Monoclinic Li5Cr2Fe5O12 from first principles

The starting structure is Materials Project mp-755090.

Method
VASP relaxed the atoms and the lattice in PBE+U, with PBE PAW potentials (Li_sv, O, Cr_pv, Fe_pv), a 520 eV cutoff, Gaussian smearing of 0.05 eV, U = 3.7 eV on Cr d, U = 5.3 eV on Fe d and 5×5×3 k-points along the computed cell's own vectors. r2SCAN was run once at that geometry, with no U, from the same starting spins. Its potential for Cr has the 3p shell in the core. The spins are collinear and spin–orbit coupling is left out, so no moment has an orbital part. An atom's moment is the part within a sphere round it, so the atoms' moments needn't add up to the cell's. In a test, such moments on V to Ni lay typically 0.2 to 0.4 μB from measured ordered moments. In a test, a search of spin orders like the one below ended with antiparallel spins for three in four known antiferromagnets, and with parallel ones for seven in eight ferromagnets.

Computing times, on virtual CPUs of a shared server
Method | k-points | Work | Runs | Total CPU time
PBE+U (VASP) | 5×5×3 | 1 cell of 24 atoms, relaxed | 16 | 18 h
r2SCAN (VASP) | 5×5×3 | 1 cell of 24 atoms, fixed geometry | 1 | 2.2 h
A total includes any relaxation, mostly from another method's geometry, and further runs for band edges, spin states, other properties or references, whose cells and meshes can differ.

The PBE+U formation energy is against the pure elements, each relaxed by the same method but with no U on Cr or Fe. It includes the fitted corrections of Wang et al. (2021) that the Materials Project uses: −0.687 eV for each O, −1.999 eV for each Cr and −2.256 eV for each Fe. In a test on known compounds, such values lay typically 0.05 eV per atom from measured enthalpies, and over 0.18 in one case of ten. It doesn't show whether the crystal is stable against other compounds.

Structure
The crystal is monoclinic, C2 (No. 5), with a = 5.182 Å, b = 8.972 Å, c = 9.994 Å, β = 99.1°. These and the sites are of the conventional cell, and the computed one has 24 atoms.

Element | Site | Position | Spin moment in PBE+U (μB) | Spin moment in r2SCAN (μB)
Li | 4c | 0.2493, 0.0935, 0.2733 | 0.00 | 0.00
Li | 4c | 0.2742, 0.4256, 0.2726 | 0.00 | 0.00
Li | 2b | 0, 0.0891, 1/2 | 0.00 | 0.00
O | 4c | 0.3626, 0.4184, 0.6170 | 0.06 | 0.06
O | 4c | 0.3673, 0.2366, 0.1105 | 0.18 | 0.19
O | 4c | 0.1146, 0.5947, 0.3802 | 0.04 | 0.02
O | 4c | 0.3658, 0.9000, 0.1109 | 0.14 | 0.13
O | 4c | 0.1401, 0.2673, 0.3825 | 0.08 | 0.08
O | 4c | 0.3679, 0.5731, 0.1130 | 0.15 | 0.15
Cr | 2b | 0, 0.7600, 1/2 | 2.89 | 2.79
Cr | 2a | 0, 0.2371, 0 | 2.92 | 2.82
Fe | 2a | 0, 0.9053, 0 | 4.28 | 4.03
Fe | 4c | 0.2381, 0.2470, 0.7385 | −3.68 | −3.67
Fe | 2a | 0, 0.5704, 0 | 4.28 | 4.02
Fe | 2b | 0, 0.4260, 1/2 | 4.28 | 4.09

Results
Net spin moment of the 24-atom cell: PBE+U gives 13.00 μB, r2SCAN gives 12.08 μB
Formation energy: PBE+U gives −2.007 eV/atom
Volume: PBE+U gives 9.56 Å³ per atom

In PBE+U the state given has antiparallel spins that don't cancel, and a gap at the computed k-points. Its spins started with sizes of 4 μB on Cr and 5 μB on Fe. The crystal was first relaxed from a start with parallel spins, and two other patterns of signs were then tried at that geometry. The lower lay 22 meV per atom of Cr or Fe below the first state, so it was relaxed in its turn and is the one given. The first had parallel spins, with a net moment of 29.00 μB for this cell. An order that wasn't tried may lie lower. The relaxation kept the symmetry of the atoms and their starting spins. Any distortions of under 0.02 Å were then averaged out. r2SCAN reached another spin state than PBE+U did.